Relaxed structures: Ta4VMo

Films of Ta4VMo were cut with (110) or (101) faces. Each has the bulk's composition, and bare surfaces. The in-plane lattice was held at the bulk's, and all atoms relaxed.

Ta4VMo (P4/mmm), relaxed in PBEsol:
{"group": "P4/mmm", "cell": {"a": 3.193, "c": 9.682}, "sites": [["Mo", "1d", 0.5, 0.5, 0.5], ["Ta", "2g", 0, 0, 0.3379], ["Ta", "2h", 0.5, 0.5, 0.1565], ["V", "1a", 0, 0, 0]]}

The (110) surface of Ta4VMo (P4/mmm), 9.0 Å film, relaxed in r2SCAN:
24
Lattice="9.7499 0 0 0 4.5488 0 0 0 19.773" pbc="T T F"
Mo 4.875 0 6.518
Ta 1.52 0 6.614
Ta 8.23 0 6.614
Ta 3.332 2.274 6.568
Ta 6.418 2.274 6.568
V 0 2.274 6.652
V 0 0 8.746
Ta 3.299 0 8.737
Ta 6.451 0 8.737
Ta 1.543 2.274 8.743
Mo 4.875 2.274 8.737
Ta 8.207 2.274 8.743
Ta 1.543 0 11.03
Mo 4.875 0 11.036
Ta 8.207 0 11.03
V 0 2.274 11.027
Ta 3.299 2.274 11.036
Ta 6.451 2.274 11.036
V 0 0 13.121
Ta 3.332 0 13.205
Ta 6.418 0 13.205
Ta 1.52 2.274 13.159
Ta 8.23 2.274 13.159
Mo 4.875 2.274 13.255

The (110) surface of Ta4VMo (P4/mmm), 9.0 Å film, relaxed in PBEsol:
24
Lattice="9.6825 0 0 0 4.5153 0 0 0 19.773" pbc="T T F"
Mo 4.841 0 6.547
Ta 1.517 0 6.623
Ta 8.166 0 6.623
Ta 3.3 2.258 6.577
Ta 6.383 2.258 6.577
V 0 2.258 6.682
V 0 0 8.749
Ta 3.27 0 8.745
Ta 6.412 0 8.745
Mo 4.841 2.258 8.743
Ta 1.533 2.258 8.751
Ta 8.15 2.258 8.751
Ta 1.533 0 11.022
Mo 4.841 0 11.03
Ta 8.15 0 11.022
V 0 2.258 11.024
Ta 3.27 2.258 11.028
Ta 6.412 2.258 11.028
V 0 0 13.091
Ta 1.517 2.258 13.15
Ta 8.166 2.258 13.15
Ta 3.3 0 13.196
Ta 6.383 0 13.196
Mo 4.841 2.258 13.226

The (101) surface of Ta4VMo (P4/mmm), 12.1 Å film, relaxed in r2SCAN:
24
Lattice="10.2667 0 0 0 3.2165 0 0 0 24.18" pbc="T T F"
Ta 6.09 0 6.651
Ta 0.879 1.608 6.668
Mo 4.248 1.608 7.462
V 9.342 0 7.569
Ta 2.124 0 8.499
Ta 7.275 1.608 8.551
Ta 5.126 0 9.54
Ta 10.216 1.608 9.515
Mo 3.134 1.608 10.549
V 8.247 0 10.589
Ta 1.132 0 11.577
Ta 6.296 1.608 11.632
Ta 9.203 1.608 12.548
Ta 4.1 0 12.603
V 7.252 0 13.591
Mo 2.098 1.608 13.631
Ta 0.106 0 14.64
Ta 5.283 1.608 14.665
Ta 8.224 1.608 15.629
Ta 3.109 0 15.681
V 6.156 0 16.611
Mo 0.984 1.608 16.718
Ta 9.409 0 17.529
Ta 4.353 1.608 17.512

The (101) surface of Ta4VMo (P4/mmm), 12.1 Å film, relaxed in PBEsol:
24
Lattice="10.1954 0 0 0 3.1928 0 0 0 24.18" pbc="T T F"
Ta 6.053 0 6.68
Ta 0.876 1.596 6.697
Mo 4.214 1.596 7.501
V 9.285 0 7.611
Ta 2.113 0 8.522
Ta 7.229 1.596 8.572
Ta 10.155 1.596 9.536
Ta 5.1 0 9.553
V 8.193 0 10.608
Mo 3.112 1.596 10.564
Ta 1.116 0 11.583
Ta 6.248 1.596 11.629
Ta 4.08 0 12.597
Ta 9.144 1.596 12.551
V 7.198 0 13.572
Mo 2.084 1.596 13.616
Ta 0.096 0 14.627
Ta 5.236 1.596 14.644
Ta 8.162 1.596 15.608
Ta 3.083 0 15.658
V 6.106 0 16.569
Mo 0.982 1.596 16.679
Ta 9.338 0 17.5
Ta 4.319 1.596 17.483
